Relaxed structures: LiBaF3

In LiBaF3, every Li atom was replaced by Cu, Ag or In. Each began in the structure of LiBaF3, and the atoms and the lattice relaxed within its symmetry.

InBaF3 (Pm-3m), held on the lattice of LiBaF3, relaxed in PBE (VASP):
{"group": "Pm-3m", "cell": {"a": 4.03}, "sites": [["Ba", "1a", 0, 0, 0], ["F", "3c", 0, 0.5, 0.5], ["In", "1b", 0.5, 0.5, 0.5]]}
